Relaxed structures: BiPd

The amount of Sb in BiPd was varied, by putting it in place of one Bi atom in cells of 32, 16 and 8 atoms. In each cell the atoms and the lattice relaxed.

BiPd (P63/mmc), relaxed in r2SCAN (VASP):
{"group": "P6_3/mmc", "cell": {"a": 4.273, "c": 5.741}, "sites": [["Bi", "2c", "1/3", "2/3", 0.25], ["Pd", "2a", 0, 0, 0]]}

Sb substituting for Bi in BiPd (P63/mmc), 6.25% Sb, relaxed in r2SCAN (VASP):
{"group": "P-6m2", "cell": {"a": 8.547, "c": 11.401}, "sites": [["Bi", "1b", 0, 0, 0.5], ["Bi", "2i", "2/3", "1/3", 0.243], ["Bi", "3j", 0.0008, 0.5004, 0], ["Bi", "3k", 0.501, 0.0021, 0.5], ["Bi", "6n", 0.1669, 0.3337, 0.2517], ["Pd", "2h", "1/3", "2/3", 0.1257], ["Pd", "2h", "1/3", "2/3", 0.3762], ["Pd", "6n", 0.3208, 0.1604, 0.1229], ["Pd", "6n", 0.3366, 0.1683, 0.3738], ["Sb", "1a", 0, 0, 0]]}

Sb substituting for Bi in BiPd (P63/mmc), 6.25% Sb, relaxed in PBE (VASP):
{"group": "P-6m2", "cell": {"a": 8.647, "c": 11.42}, "sites": [["Bi", "1b", 0, 0, 0.5], ["Bi", "2i", "2/3", "1/3", 0.243], ["Bi", "3j", 0.0001, 0.5, 0], ["Bi", "3k", 0.501, 0.002, 0.5], ["Bi", "6n", 0.167, 0.334, 0.2516], ["Pd", "2h", "1/3", "2/3", 0.1254], ["Pd", "2h", "1/3", "2/3", 0.3761], ["Pd", "6n", 0.3207, 0.1603, 0.123], ["Pd", "6n", 0.3361, 0.1681, 0.3738], ["Sb", "1a", 0, 0, 0]]}

Sb substituting for Bi in BiPd (P63/mmc), 12.5% Sb, relaxed in r2SCAN (VASP):
{"group": "Fmm2", "cell": {"a": 8.459, "b": 11.525, "c": 14.734}, "sites": [["Bi", "4a", 0, 0, 0.4592], ["Bi", "8b", 0.25, 0.25, 0.0415], ["Bi", "8c", 0, 0.2404, 0.291], ["Bi", "8d", 0.2477, 0, 0.7091], ["Pd", "8c", 0, 0.1216, 0.1186], ["Pd", "8c", 0, 0.1271, 0.6267], ["Pd", "16e", 0.2371, 0.1241, 0.8773], ["Sb", "4a", 0, 0, 0.9579]]}

Sb substituting for Bi in BiPd (P63/mmc), 12.5% Sb, relaxed in PBE (VASP):
{"group": "Fmm2", "cell": {"a": 8.564, "b": 11.569, "c": 14.854}, "sites": [["Bi", "4a", 0, 0, 0.4586], ["Bi", "8b", 0.25, 0.25, 0.0419], ["Bi", "8c", 0, 0.2403, 0.2912], ["Bi", "8d", 0.248, 0, 0.7089], ["Pd", "8c", 0, 0.1216, 0.1186], ["Pd", "8c", 0, 0.1269, 0.6265], ["Pd", "16e", 0.2372, 0.1241, 0.8774], ["Sb", "4a", 0, 0, 0.9577]]}

Sb substituting for Bi in BiPd (P63/mmc), 25% Sb, relaxed in r2SCAN (VASP):
8
Lattice="4.2251 0 0 -2.1126 3.6591 0 0 0 11.4822" pbc="T T T"
Pd 0 0 0.06
Sb 0 2.439 1.435
Pd 0 0 2.81
Bi 2.113 1.22 4.271
Pd 0 0 5.715
Bi 0 2.439 7.176
Pd 0 0 8.638
Bi 2.113 1.22 10.082

Sb substituting for Bi in BiPd (P63/mmc), 25% Sb, relaxed in PBE (VASP):
8
Lattice="4.2658 0 0 -2.1329 3.6943 0 0 0 11.5389" pbc="T T T"
Pd 0 0 0.062
Sb 0 2.463 1.442
Pd 0 0 2.823
Bi 2.133 1.231 4.294
Pd 0 0 5.743
Bi 0 2.463 7.212
Pd 0 0 8.681
Bi 2.133 1.231 10.13

Sb substituting for Bi in BiPd (P63/mmc), 25% Sb, relaxed in PBEsol (GPAW):
8
Lattice="4.2096 0 0 -2.1048 3.6456 0 0 0 11.2719" pbc="T T T"
Pd 0 0 0.053
Sb 0 2.43 1.409
Pd 0 0 2.765
Bi 2.105 1.215 4.194
Pd 0 0 5.613
Bi 0 2.43 7.045
Pd 0 0 8.477
Bi 2.105 1.215 9.896
